Relaxed structures from a DFT study of Fe on Si's site in Si3N4 (P31c)

They can include metastable forms and reference structures, such as a clean host or a free molecule. Learned potentials proposed many of the starting structures, and made any amorphous part.

A periodic cell (FeN48Si35, charge -2, atomic moments summing to 3.7 μB), relaxed in r2SCAN:
84
Lattice="3.8763 -6.7139 5.6197 -7.7525 0 5.6197 -3.8763 -6.7139 -5.6197" pbc="T T T"
N -3.857 -6.738 -3.988
N -2.697 -8.871 -2.603
N -6.346 -6.714 -2.578
N -2.591 -4.607 -2.592
N -5.043 -9.333 -1.288
N -8.788 -6.403 -1.267
N -1.024 -6.371 -1.266
N -1.149 -2.639 -1.274
Si -3.563 -8.398 -1.155
N -3.898 -6.672 -1.206
Si -5.519 -6.114 -1.165
Si -2.563 -5.582 -1.166
N -5.646 -4.388 -1.201
Fe -1.353 -10.046 -0.044
Si -6.17 -9.597 0
Si -7.971 -7.258 0.005
Si -0.205 -7.257 -0.002
Si -5.243 -3.258 0.02
Si -2.308 -2.885 0.001
N -2.758 -8.693 0.248
N -6.329 -6.734 0.228
N -2.68 -4.569 0.225
N -5.593 -9.022 1.55
N -8.771 -7.039 1.545
N -1.043 -7.001 1.526
N -1.69 -2.313 1.532
Si -10.31 -7.857 1.648
Si -2.577 -7.818 1.635
N -5.025 -4.059 1.551
Si -1.621 -0.564 1.645
Si 0.298 -11.73 1.664
N -1.156 -10.94 1.717
Si -5.507 -7.284 1.656
N -3.901 -6.671 1.698
Si -3.568 -4.996 1.657
N -3.881 -11.184 2.509
N -7.736 -4.478 2.489
N -0.016 -4.498 2.457
Si -4.098 -12.865 2.821
Si -2.297 -10.531 2.835
Si -5.226 -10.155 2.82
Si -7.977 -6.164 2.824
Si -0.22 -6.189 2.8
Si 1.565 -3.852 2.786
Si -6.177 -3.817 2.807
Si -9.092 -3.445 2.796
Si -1.338 -3.445 2.806
N -6.503 -11.321 3.031
N -2.659 -8.83 3.041
N 1.365 -6.849 3.025
N -6.33 -6.681 3.042
N -2.636 -4.585 3.04
N -6.541 -2.133 3.027
N 2.216 -4.578 4.13
N -4.995 -9.358 4.348
N -5.548 -4.386 4.326
N -1.026 -6.396 4.351
Si 2.236 -6.203 4.391
Si -6.461 -12.302 4.468
Si -3.555 -8.412 4.453
N -3.875 -6.707 4.476
Si -5.504 -6.12 4.466
Si -2.558 -5.583 4.458
Si -7.431 -1.718 4.456
N -7.62 -8.83 5.196
N -0.008 -8.95 5.313
N -3.864 -2.226 5.287
Si -6.194 -9.596 5.602
Si -0.217 -7.258 5.624
Si -5.208 -3.262 5.599
N 1.431 -6.761 5.827
N -2.667 -4.572 5.844
N -6.491 -2.121 5.828
N -6.531 -11.297 5.856
N -2.628 -8.798 5.852
N -6.322 -6.637 5.874
N -5.517 -9.041 7.129
N -5.03 -4.067 7.112
Si -5.518 -7.309 7.249
N -1.028 -7.009 7.16
Si -2.566 -7.815 7.273
N -3.887 -6.7 7.283
Si -3.58 -4.994 7.276
N -3.868 -6.753 10.074

A periodic cell (FeN48Si35), relaxed in r2SCAN:
84
Lattice="3.8763 -6.7139 5.6197 -7.7525 0 5.6197 -3.8763 -6.7139 -5.6197" pbc="T T T"
N -3.879 -6.724 -3.979
N -2.673 -8.858 -2.61
N -6.335 -6.7 -2.588
N -2.615 -4.608 -2.598
N -1.702 -11.18 -1.36
N -5.022 -9.35 -1.272
N -8.787 -6.385 -1.262
N -1.023 -6.382 -1.276
N -5.585 -4.408 -1.256
N -1.158 -2.632 -1.272
Si -3.531 -8.438 -1.161
N -3.873 -6.724 -1.171
Si -5.504 -6.146 -1.164
Si -2.565 -5.596 -1.169
Fe -1.186 -10.072 -0.014
Si -6.176 -9.608 -0.004
Si -7.974 -7.261 0.002
Si -0.242 -7.21 0.019
Si -5.229 -3.276 0.007
Si -2.308 -2.894 0.004
N -2.581 -8.813 0.206
N -6.329 -6.741 0.223
N -2.675 -4.581 0.213
N -5.573 -9.034 1.535
N -8.785 -7.012 1.532
N -1.034 -7.007 1.547
N -5.031 -4.095 1.537
N -1.694 -2.32 1.537
N -1.154 -10.82 1.626
Si -2.549 -7.855 1.631
Si -10.312 -7.842 1.638
Si -5.501 -7.3 1.643
N -3.874 -6.723 1.645
Si -3.561 -5.021 1.641
Si -1.635 -0.587 1.645
Si 0.304 -11.743 1.667
N -3.886 -11.194 2.502
N -7.747 -4.477 2.485
N -0.014 -4.486 2.473
Si -4.1 -12.878 2.817
Si -2.332 -10.529 2.84
Si -5.235 -10.162 2.804
Si -7.971 -6.162 2.809
Si -0.225 -6.166 2.82
Si -6.177 -3.824 2.804
Si 1.554 -3.828 2.782
Si -9.095 -3.445 2.814
Si -1.352 -3.447 2.812
N -6.519 -11.316 3.02
N -2.667 -8.844 3.036
N -6.33 -6.697 3.027
N 1.404 -6.736 3.026
N -2.636 -4.603 3.03
N -6.544 -2.138 3.026
N -5.018 -9.351 4.341
N -5.567 -4.398 4.335
Si -6.46 -12.309 4.439
N -1.027 -6.403 4.353
Si 2.245 -6.173 4.436
Si -5.509 -6.13 4.45
Si -3.555 -8.41 4.453
N -3.881 -6.714 4.46
Si -2.562 -5.592 4.453
Si -7.436 -1.716 4.452
N -0.004 -8.953 5.311
N -7.686 -8.875 5.296
N -3.872 -2.232 5.3
Si -6.149 -9.596 5.617
Si -0.221 -7.264 5.625
Si -5.221 -3.272 5.608
N -6.661 -11.259 5.806
N -2.63 -8.825 5.842
N -6.332 -6.712 5.844
N 1.425 -6.743 5.838
N -2.674 -4.58 5.836
N -6.5 -2.116 5.831
N -5.042 -4.094 7.133
N -5.555 -9.037 7.15
N -1.028 -7.022 7.16
Si -2.562 -7.835 7.265
Si -5.512 -7.296 7.258
N -3.882 -6.715 7.267
Si -3.576 -5.011 7.254
N -3.874 -6.736 10.072

A periodic cell (FeN48Si35, atomic moments summing to 1.9 μB), relaxed in r2SCAN:
84
Lattice="3.8763 -6.7139 5.6197 -7.7525 0 5.6197 -3.8763 -6.7139 -5.6197" pbc="T T T"
N -3.874 -6.733 -3.978
N -2.663 -8.856 -2.602
N -6.343 -6.712 -2.578
N -2.634 -4.595 -2.601
N -1.689 -11.187 -1.358
N -5.02 -9.343 -1.268
N -8.791 -6.391 -1.259
N -1.029 -6.362 -1.281
N -1.162 -2.627 -1.275
Si -3.538 -8.423 -1.166
N -3.88 -6.713 -1.175
Si -5.512 -6.14 -1.162
Si -2.575 -5.581 -1.172
N -5.596 -4.405 -1.245
Fe -1.21 -10.028 -0.027
Si -6.175 -9.603 0.001
Si -7.974 -7.261 0.005
Si -0.231 -7.179 0.007
Si -5.233 -3.273 0.011
Si -2.309 -2.89 0.006
N -2.581 -8.76 0.207
N -6.33 -6.737 0.227
N -2.678 -4.577 0.218
N -5.567 -9.029 1.538
N -8.785 -7.014 1.534
N -1.024 -6.992 1.542
N -5.032 -4.089 1.541
N -1.693 -2.32 1.539
N -1.203 -10.915 1.621
Si -10.31 -7.846 1.638
Si -2.541 -7.83 1.645
Si -5.503 -7.294 1.647
Si -3.564 -5.012 1.647
Si 0.29 -11.746 1.66
N -3.875 -6.714 1.655
Si -1.634 -0.585 1.652
N -3.897 -11.197 2.511
N -7.753 -4.469 2.483
N -0.008 -4.482 2.485
Si -4.104 -12.883 2.822
Si -2.333 -10.55 2.837
Si -5.239 -10.16 2.809
Si -7.973 -6.154 2.805
Si -0.219 -6.162 2.825
Si -6.182 -3.819 2.805
Si 1.56 -3.826 2.784
Si -9.106 -3.439 2.809
Si -1.349 -3.443 2.815
N -6.525 -11.31 3.028
N -2.665 -8.851 3.028
N -6.332 -6.69 3.031
N 1.405 -6.739 3.03
N -2.632 -4.599 3.033
N -6.548 -2.135 3.026
N -5.025 -9.341 4.34
N -5.562 -4.393 4.332
Si -6.459 -12.306 4.447
N -1.026 -6.404 4.354
Si 2.243 -6.181 4.443
Si -5.502 -6.123 4.449
Si -3.555 -8.411 4.45
N -3.877 -6.712 4.458
Si -2.558 -5.59 4.456
Si -7.437 -1.715 4.454
N -0.006 -8.954 5.313
N -7.685 -8.836 5.26
N -3.87 -2.232 5.303
Si -6.158 -9.591 5.617
Si -0.224 -7.267 5.63
Si -5.219 -3.27 5.609
N -6.629 -11.258 5.818
N -2.633 -8.822 5.841
N 1.423 -6.751 5.841
N -6.326 -6.685 5.85
N -2.67 -4.576 5.839
N -6.501 -2.121 5.833
N -5.563 -9.025 7.147
N -5.037 -4.09 7.136
N -1.032 -7.021 7.162
Si -2.565 -7.832 7.265
Si -5.511 -7.287 7.258
N -3.881 -6.711 7.269
Si -3.572 -5.009 7.258
N -3.875 -6.734 10.078

A periodic cell (FeN48Si35, atomic moments summing to 3.7 μB), relaxed in r2SCAN:
84
Lattice="3.8763 -6.7139 5.6197 -7.7525 0 5.6197 -3.8763 -6.7139 -5.6197" pbc="T T T"
N -3.869 -6.732 -3.977
N -2.662 -8.86 -2.601
N -6.336 -6.698 -2.584
N -2.621 -4.599 -2.594
N -1.662 -11.215 -1.408
N -5.019 -9.339 -1.274
N -8.786 -6.395 -1.265
N -1.032 -6.375 -1.276
N -1.159 -2.627 -1.274
Si -3.559 -8.399 -1.188
N -3.884 -6.696 -1.18
Si -5.516 -6.128 -1.16
Si -2.568 -5.577 -1.166
N -5.604 -4.397 -1.227
Fe -1.318 -10.009 -0.034
Si -6.171 -9.601 0
Si -7.971 -7.261 0.001
Si -0.235 -7.204 0.009
Si -5.234 -3.266 0.02
Si -2.308 -2.888 0.005
N -2.64 -8.739 0.22
N -6.329 -6.737 0.225
N -2.675 -4.574 0.224
N -5.564 -9.026 1.537
N -8.779 -7.022 1.533
N -1.034 -7.005 1.542
N -5.03 -4.08 1.548
N -1.687 -2.316 1.536
Si -10.306 -7.846 1.636
Si -5.509 -7.291 1.649
Si -1.63 -0.578 1.647
Si 0.302 -11.743 1.663
N -1.163 -10.876 1.65
Si -2.561 -7.815 1.667
N -3.885 -6.699 1.667
Si -3.566 -5.002 1.651
N -3.883 -11.186 2.516
N -7.75 -4.474 2.488
N -0.002 -4.49 2.487
Si -4.1 -12.873 2.82
Si -5.235 -10.157 2.811
Si -7.977 -6.159 2.808
Si -0.219 -6.175 2.823
Si -6.182 -3.82 2.807
Si 1.573 -3.834 2.766
Si -9.101 -3.443 2.809
Si -1.344 -3.445 2.811
Si -2.314 -10.539 2.852
N -6.518 -11.313 3.029
N -2.669 -8.843 3.04
N 1.393 -6.775 3.026
N -6.336 -6.692 3.033
N -2.628 -4.597 3.034
N -6.545 -2.135 3.028
N -5.03 -9.339 4.344
N -5.563 -4.396 4.332
N -1.029 -6.407 4.352
Si 2.246 -6.197 4.422
Si -5.506 -6.126 4.449
Si -6.454 -12.309 4.451
Si -3.563 -8.41 4.462
N -3.879 -6.709 4.465
Si -2.558 -5.588 4.458
Si -7.434 -1.718 4.455
N -7.689 -8.854 5.233
N -0.006 -8.951 5.317
N -3.865 -2.232 5.294
Si -6.17 -9.609 5.618
Si -0.222 -7.263 5.629
Si -5.214 -3.268 5.599
N -6.595 -11.279 5.831
N -2.634 -8.816 5.848
N -6.331 -6.708 5.844
N 1.426 -6.744 5.835
N -2.661 -4.575 5.84
N -6.497 -2.122 5.832
N -5.56 -9.036 7.144
N -5.032 -4.09 7.118
N -1.03 -7.013 7.162
Si -2.562 -7.828 7.27
Si -5.511 -7.303 7.256
N -3.884 -6.711 7.271
Si -3.568 -5.008 7.259
N -3.87 -6.74 10.074

A periodic cell (FeN48Si35, charge +2, atomic moments summing to 1.8 μB), relaxed in r2SCAN:
84
Lattice="3.8763 -6.7139 5.6197 -7.7525 0 5.6197 -3.8763 -6.7139 -5.6197" pbc="T T T"
N -3.886 -6.718 -3.971
N -2.653 -8.847 -2.609
N -6.329 -6.683 -2.588
N -2.633 -4.595 -2.598
N -1.711 -11.149 -1.326
N -5.013 -9.353 -1.266
N -8.787 -6.381 -1.26
N -1.029 -6.39 -1.286
N -5.564 -4.407 -1.263
N -1.166 -2.616 -1.273
Si -3.551 -8.437 -1.2
N -3.862 -6.732 -1.156
Si -5.508 -6.145 -1.156
Si -2.563 -5.583 -1.165
Fe -1.222 -10.05 -0.009
Si -6.18 -9.604 -0.001
Si -7.973 -7.258 0.002
Si -0.23 -7.152 0.018
Si -5.223 -3.271 0.013
Si -2.309 -2.892 0.004
N -2.558 -8.855 0.211
N -6.326 -6.735 0.224
N -2.67 -4.582 0.217
N -5.552 -9.031 1.527
N -8.79 -6.999 1.526
N -1.027 -7.011 1.543
N -5.034 -4.1 1.536
N -1.694 -2.32 1.538
N -1.174 -10.812 1.594
Si -10.306 -7.832 1.627
Si -5.509 -7.301 1.643
N -3.866 -6.731 1.64
Si -3.563 -5.011 1.643
Si 0.326 -11.751 1.661
Si -2.538 -7.836 1.679
Si -1.643 -0.593 1.652
N -3.897 -11.194 2.504
N -7.756 -4.471 2.49
N -0.005 -4.48 2.496
Si 1.557 -3.808 2.746
Si -4.105 -12.883 2.819
Si -5.249 -10.159 2.8
Si -7.967 -6.156 2.794
Si -0.229 -6.162 2.834
Si -6.18 -3.82 2.805
Si -9.097 -3.435 2.823
Si -1.363 -3.443 2.813
Si -2.36 -10.541 2.866
N -6.535 -11.303 3.027
N -2.667 -8.853 3.042
N -6.331 -6.7 3.029
N 1.414 -6.703 3.027
N -2.631 -4.607 3.028
N -6.551 -2.136 3.027
N -5.039 -9.338 4.338
N -5.567 -4.395 4.335
Si -6.452 -12.308 4.431
N -1.03 -6.407 4.353
Si -5.503 -6.119 4.438
Si -3.564 -8.409 4.467
N -3.88 -6.713 4.452
Si 2.24 -6.201 4.457
Si -2.559 -5.587 4.456
Si -7.438 -1.717 4.452
N -0.001 -8.95 5.31
N -7.716 -8.863 5.312
N -3.87 -2.228 5.301
Si -6.137 -9.597 5.627
Si -0.233 -7.268 5.632
Si -5.219 -3.265 5.601
N -6.675 -11.246 5.797
N -2.634 -8.831 5.841
N -6.326 -6.716 5.839
N 1.414 -6.732 5.849
N -2.668 -4.576 5.836
N -6.504 -2.114 5.835
N -5.035 -4.096 7.133
N -5.581 -9.026 7.157
N -1.031 -7.021 7.164
Si -3.566 -5.012 7.248
Si -2.557 -7.839 7.266
Si -5.502 -7.288 7.261
N -3.878 -6.715 7.264
N -3.878 -6.723 10.08

A periodic cell (FeN48Si35, charge -4, atomic moments summing to 2.2 μB), relaxed in r2SCAN:
84
Lattice="3.8763 -6.7139 5.6197 -7.7525 0 5.6197 -3.8763 -6.7139 -5.6197" pbc="T T T"
Si -5.451 -6.965 -3.979
N -3.714 -6.791 -4.019
N -2.637 -8.861 -2.578
N -2.631 -4.559 -2.597
N -6.415 -6.831 -2.496
N -1.655 -11.2 -1.34
N -5.013 -9.318 -1.277
N -8.8 -6.426 -1.269
N -1.029 -6.36 -1.274
N -5.614 -4.352 -1.283
N -1.149 -2.613 -1.272
Si -3.529 -8.378 -1.15
N -3.895 -6.654 -1.21
Si -5.528 -6.081 -1.201
Si -2.572 -5.546 -1.173
Si -6.138 -9.586 0
Si -7.941 -7.257 -0.011
Si -0.25 -7.294 0.01
Si -5.263 -3.262 -0.027
Si -2.3 -2.801 0.04
N -2.712 -8.678 0.237
N -6.317 -6.695 0.227
N -2.663 -4.524 0.221
Fe -1.368 -10.191 0.516
N -8.707 -7.072 1.546
N -1.053 -6.944 1.533
N -5.042 -4.055 1.529
N -1.669 -2.219 1.539
Si 0.301 -11.746 1.631
N -5.586 -9.003 1.554
Si -10.243 -7.902 1.649
Si -2.554 -7.837 1.646
Si -5.485 -7.258 1.644
Si -3.556 -4.971 1.638
N -1.389 -11.784 1.738
N -3.884 -6.645 1.685
N -3.883 -11.177 2.522
N -7.751 -4.465 2.502
N 0.006 -4.446 2.487
Si -2.215 -10.485 2.625
Si -4.092 -12.862 2.831
Si -5.201 -10.137 2.838
Si -7.968 -6.162 2.823
Si -0.222 -6.132 2.792
Si -6.181 -3.807 2.802
Si -9.112 -3.418 2.805
Si -1.332 -3.367 2.782
Si 1.608 -3.833 2.877
N -6.492 -11.313 3.03
N 1.384 -6.753 2.994
N -6.318 -6.661 3.035
N -2.629 -4.544 3.028
N -6.54 -2.122 3.027
N -2.761 -8.789 3.059
N -1.031 -6.378 4.339
N -5.541 -4.377 4.323
N -5.056 -9.319 4.37
Si 2.235 -6.137 4.395
Si -2.557 -5.56 4.439
Si -6.448 -12.298 4.466
Si -3.601 -8.396 4.467
N -3.884 -6.673 4.494
Si -5.511 -6.11 4.465
Si -7.43 -1.699 4.467
N -7.719 -8.895 5.313
N -0.034 -8.946 5.308
N -3.839 -2.231 5.292
Si -6.255 -9.597 5.635
Si -0.224 -7.26 5.607
Si -5.184 -3.271 5.609
N 1.422 -6.836 5.74
N -6.34 -6.658 5.848
N -2.657 -4.559 5.84
N -6.461 -2.141 5.814
N -6.457 -11.314 5.853
N -2.65 -8.798 5.852
N -5.514 -9.017 7.138
N -1.037 -6.994 7.145
N -5.016 -4.068 7.143
Si -5.523 -7.288 7.236
Si -2.564 -7.81 7.266
N -3.884 -6.69 7.272
Si -3.558 -4.988 7.275
N -3.871 -6.729 10.057

A periodic cell (FeN48Si35, charge -3, atomic moments summing to 3 μB), relaxed in r2SCAN:
84
Lattice="3.8763 -6.7139 5.6197 -7.7525 0 5.6197 -3.8763 -6.7139 -5.6197" pbc="T T T"
Si -5.458 -7.011 -3.98
N -3.73 -6.818 -4
N -2.633 -8.871 -2.569
N -2.624 -4.558 -2.596
N -6.402 -6.793 -2.513
N -1.657 -11.22 -1.356
N -5.013 -9.312 -1.277
N -8.799 -6.407 -1.26
N -1.033 -6.36 -1.269
N -5.616 -4.351 -1.28
N -1.149 -2.615 -1.27
Si -3.534 -8.371 -1.158
N -3.896 -6.648 -1.208
Si -5.528 -6.082 -1.189
Si -2.57 -5.543 -1.163
Si -6.143 -9.584 -0.003
Si -7.95 -7.256 -0.005
Si -0.242 -7.277 0.01
Si -5.255 -3.255 -0.021
Si -2.298 -2.808 0.038
N -2.721 -8.652 0.246
N -6.323 -6.695 0.228
N -2.665 -4.524 0.226
Fe -1.414 -10.118 0.387
N -5.58 -9.003 1.55
N -8.722 -7.064 1.549
N -1.055 -6.951 1.536
N -5.041 -4.053 1.528
N -1.676 -2.22 1.542
Si -5.499 -7.26 1.647
Si -3.559 -4.961 1.646
Si 0.35 -11.82 1.651
N -1.323 -11.667 1.723
Si -10.24 -7.921 1.653
Si -2.578 -7.796 1.654
N -3.898 -6.637 1.694
N -3.89 -11.183 2.499
N -7.747 -4.47 2.502
N 0.002 -4.45 2.483
Si -2.253 -10.523 2.663
Si -4.102 -12.869 2.83
Si -5.213 -10.142 2.827
Si -7.969 -6.163 2.827
Si -0.221 -6.135 2.798
Si -6.178 -3.808 2.803
Si -9.098 -3.418 2.806
Si -1.332 -3.372 2.785
Si 1.603 -3.845 2.866
N -6.499 -11.31 3.033
N -2.708 -8.806 3.045
N 1.381 -6.768 3
N -6.325 -6.673 3.04
N -2.629 -4.544 3.033
N -6.542 -2.125 3.028
N -1.031 -6.379 4.342
N -5.534 -4.385 4.32
N -5.039 -9.329 4.359
Si 2.234 -6.154 4.397
Si -2.556 -5.561 4.444
Si -6.459 -12.293 4.468
Si -3.578 -8.405 4.459
N -3.876 -6.686 4.482
Si -5.506 -6.118 4.462
Si -7.427 -1.704 4.468
N -7.711 -8.889 5.318
N -0.025 -8.942 5.303
N -3.843 -2.228 5.292
Si -6.231 -9.589 5.629
Si -0.226 -7.257 5.611
Si -5.184 -3.277 5.606
N 1.418 -6.808 5.762
N -6.337 -6.663 5.849
N -2.661 -4.558 5.842
N -6.463 -2.147 5.817
N -6.504 -11.3 5.863
N -2.645 -8.799 5.85
N -5.513 -9.02 7.138
N -1.037 -7 7.15
N -5.018 -4.073 7.14
Si -5.52 -7.288 7.24
Si -2.565 -7.814 7.267
N -3.883 -6.694 7.274
Si -3.562 -4.992 7.275
N -3.87 -6.735 10.069

A periodic cell (FeN48Si35, charge -1, atomic moments summing to 4.5 μB), relaxed in r2SCAN:
84
Lattice="3.8763 -6.7139 5.6197 -7.7525 0 5.6197 -3.8763 -6.7139 -5.6197" pbc="T T T"
N -3.865 -6.732 -3.98
N -2.686 -8.867 -2.6
N -6.337 -6.701 -2.582
N -2.597 -4.607 -2.59
N -1.69 -11.244 -1.437
N -5.045 -9.333 -1.289
N -8.786 -6.398 -1.267
N -1.024 -6.385 -1.268
N -1.152 -2.631 -1.274
Si -3.577 -8.399 -1.172
N -3.89 -6.685 -1.19
Si -5.516 -6.121 -1.16
Si -2.557 -5.585 -1.163
N -5.621 -4.392 -1.214
Fe -1.356 -10.037 -0.018
Si -6.176 -9.598 -0.002
Si -7.973 -7.259 0.004
Si -0.202 -7.245 0.001
Si -5.236 -3.26 0.02
Si -2.307 -2.888 0
N -2.735 -8.743 0.235
N -6.331 -6.735 0.227
N -2.676 -4.573 0.224
N -5.58 -9.024 1.541
N -8.775 -7.031 1.542
N -1.043 -7.013 1.524
N -5.027 -4.068 1.548
N -1.691 -2.313 1.531
Si -10.309 -7.851 1.645
Si -2.577 -7.822 1.639
Si -1.627 -0.572 1.644
Si 0.313 -11.737 1.667
N -1.142 -10.889 1.688
Si -5.51 -7.288 1.654
N -3.894 -6.687 1.676
Si -3.567 -5.001 1.652
N -3.876 -11.185 2.506
N -7.738 -4.477 2.492
N -0.017 -4.497 2.459
Si -4.098 -12.869 2.819
Si -2.303 -10.534 2.849
Si -5.226 -10.156 2.814
Si -7.975 -6.163 2.819
Si -0.225 -6.186 2.801
Si -6.177 -3.816 2.809
Si 1.558 -3.845 2.773
Si -9.09 -3.443 2.803
Si -1.347 -3.446 2.803
N -6.508 -11.315 3.03
N -2.663 -8.836 3.036
N 1.379 -6.807 3.023
N -6.331 -6.688 3.041
N -2.635 -4.593 3.034
N -6.542 -2.131 3.028
N -5.004 -9.353 4.345
N -1.026 -6.399 4.347
N -5.552 -4.389 4.329
Si 2.232 -6.193 4.407
Si -6.456 -12.303 4.46
Si -3.556 -8.411 4.455
N -3.874 -6.708 4.468
Si -5.502 -6.122 4.461
Si -2.558 -5.586 4.456
Si -7.434 -1.711 4.455
N -7.644 -8.856 5.239
N -0.005 -8.949 5.311
N -3.869 -2.227 5.294
Si -6.174 -9.6 5.61
Si -0.22 -7.26 5.623
Si -5.214 -3.265 5.601
N -6.555 -11.29 5.846
N -2.628 -8.805 5.849
N 1.426 -6.749 5.832
N -2.665 -4.572 5.84
N -6.496 -2.118 5.831
N -6.32 -6.66 5.865
N -5.526 -9.038 7.137
N -5.032 -4.077 7.121
N -1.027 -7.01 7.159
Si -2.562 -7.82 7.27
Si -5.51 -7.304 7.252
N -3.882 -6.702 7.278
Si -3.572 -4.999 7.266
N -3.875 -6.738 10.072

A periodic cell (FeN48Si35, charge +1, atomic moments summing to 0.9 μB), relaxed in r2SCAN:
84
Lattice="3.8763 -6.7139 5.6197 -7.7525 0 5.6197 -3.8763 -6.7139 -5.6197" pbc="T T T"
N -3.882 -6.719 -3.976
N -2.66 -8.855 -2.611
N -6.331 -6.691 -2.59
N -2.628 -4.602 -2.598
N -1.72 -11.164 -1.333
N -5.015 -9.355 -1.269
N -8.786 -6.388 -1.262
N -1.028 -6.39 -1.283
N -5.569 -4.411 -1.266
N -1.162 -2.626 -1.273
Si -3.542 -8.439 -1.19
N -3.867 -6.733 -1.164
Si -5.504 -6.15 -1.161
Si -2.568 -5.592 -1.167
Fe -1.207 -10.038 -0.012
Si -6.176 -9.609 -0.001
Si -7.973 -7.263 0.001
Si -0.228 -7.17 0.017
Si -5.225 -3.276 0.008
Si -2.308 -2.895 0.004
N -2.564 -8.843 0.209
N -6.327 -6.74 0.222
N -2.673 -4.584 0.215
N -5.553 -9.035 1.53
N -8.788 -7.007 1.527
N -1.026 -7.016 1.542
N -5.033 -4.102 1.533
N -1.695 -2.32 1.537
N -1.17 -10.814 1.594
Si -10.31 -7.839 1.63
Si -5.502 -7.302 1.641
N -3.867 -6.732 1.642
Si -3.562 -5.021 1.642
Si -1.637 -0.591 1.647
Si 0.319 -11.748 1.658
Si -2.543 -7.845 1.663
N -3.895 -11.198 2.503
N -7.752 -4.476 2.49
N -0.014 -4.485 2.473
Si -4.103 -12.886 2.817
Si -5.244 -10.163 2.803
Si -7.967 -6.162 2.799
Si -0.226 -6.162 2.827
Si -6.177 -3.824 2.804
Si 1.55 -3.825 2.77
Si -9.096 -3.442 2.82
Si -1.358 -3.449 2.809
Si -2.351 -10.542 2.851
N -6.528 -11.309 3.025
N -2.666 -8.854 3.039
N -6.329 -6.703 3.028
N 1.412 -6.714 3.026
N -2.635 -4.607 3.029
N -6.548 -2.14 3.025
N -5.03 -9.344 4.34
N -5.564 -4.399 4.335
Si -6.456 -12.314 4.432
N -1.029 -6.408 4.352
Si 2.247 -6.183 4.448
Si -5.501 -6.127 4.441
Si -3.559 -8.409 4.46
N -3.878 -6.716 4.456
Si -2.56 -5.591 4.455
Si -7.436 -1.718 4.452
N -0.002 -8.955 5.309
N -7.697 -8.866 5.298
N -3.87 -2.235 5.304
Si -6.136 -9.602 5.626
Si -0.225 -7.269 5.628
Si -5.221 -3.273 5.608
N -6.657 -11.256 5.801
N -2.634 -8.833 5.841
N -6.325 -6.714 5.84
N 1.42 -6.738 5.843
N -2.67 -4.58 5.837
N -6.502 -2.118 5.832
N -5.041 -4.1 7.137
N -5.569 -9.031 7.155
N -1.029 -7.026 7.161
Si -2.56 -7.84 7.265
Si -5.502 -7.29 7.261
N -3.878 -6.717 7.266
Si -3.571 -5.014 7.252
N -3.875 -6.732 10.075

A periodic cell (FeN48Si35, charge +1, atomic moments summing to 2.8 μB), relaxed in r2SCAN:
84
Lattice="3.8763 -6.7139 5.6197 -7.7525 0 5.6197 -3.8763 -6.7139 -5.6197" pbc="T T T"
N -3.873 -6.739 -3.978
N -2.646 -8.858 -2.596
N -6.335 -6.703 -2.588
N -2.638 -4.596 -2.605
N -1.688 -11.201 -1.332
N -5.015 -9.346 -1.27
N -8.784 -6.397 -1.266
N -1.033 -6.379 -1.284
N -5.581 -4.405 -1.267
N -1.162 -2.626 -1.275
Si -3.555 -8.412 -1.193
N -3.879 -6.714 -1.178
Si -5.514 -6.142 -1.165
Si -2.575 -5.582 -1.173
Fe -1.268 -10.012 -0.037
Si -6.174 -9.606 0
Si -7.971 -7.265 0
Si -0.229 -7.149 0.021
Si -5.229 -3.276 0.005
Si -2.307 -2.895 0.004
N -2.591 -8.766 0.21
N -6.329 -6.736 0.222
N -2.673 -4.582 0.216
N -5.555 -9.031 1.53
N -8.784 -7.016 1.529
N -1.027 -6.992 1.547
N -5.035 -4.096 1.533
N -1.687 -2.328 1.538
Si 0.317 -11.763 1.645
N -1.182 -10.886 1.586
Si -10.302 -7.851 1.632
Si -5.507 -7.297 1.643
Si -3.564 -5.009 1.644
Si -2.547 -7.814 1.67
N -3.877 -6.714 1.652
Si -1.633 -0.596 1.652
N -3.895 -11.199 2.504
N -7.755 -4.475 2.488
N 0.002 -4.486 2.503
Si -4.103 -12.889 2.816
Si -2.341 -10.548 2.834
Si -5.242 -10.162 2.802
Si -7.971 -6.16 2.798
Si -0.218 -6.166 2.838
Si -6.18 -3.824 2.803
Si 1.568 -3.827 2.773
Si -9.102 -3.441 2.813
Si -1.351 -3.45 2.814
N -6.528 -11.31 3.028
N -2.666 -8.853 3.027
N -6.334 -6.701 3.031
N 1.41 -6.741 3.028
N -2.628 -4.606 3.03
N -6.547 -2.142 3.024
N -5.038 -9.336 4.335
N -5.558 -4.399 4.33
Si -6.448 -12.315 4.438
N -1.027 -6.413 4.356
Si 2.246 -6.219 4.449
Si -5.499 -6.126 4.441
Si -3.559 -8.412 4.455
N -3.876 -6.716 4.455
Si -2.557 -5.594 4.456
Si -7.431 -1.724 4.453
N -0.003 -8.959 5.31
N -7.709 -8.845 5.31
N -3.867 -2.236 5.303
Si -6.142 -9.61 5.623
Si -0.228 -7.276 5.632
Si -5.215 -3.276 5.606
N -6.611 -11.269 5.812
N -2.635 -8.832 5.838
N 1.421 -6.757 5.845
N -6.325 -6.695 5.845
N -2.665 -4.58 5.837
N -6.5 -2.13 5.835
N -5.57 -9.029 7.147
N -5.031 -4.099 7.139
N -1.032 -7.027 7.161
Si -2.562 -7.842 7.264
Si -5.503 -7.291 7.256
N -3.878 -6.718 7.266
Si -3.564 -5.019 7.253
N -3.869 -6.738 10.077
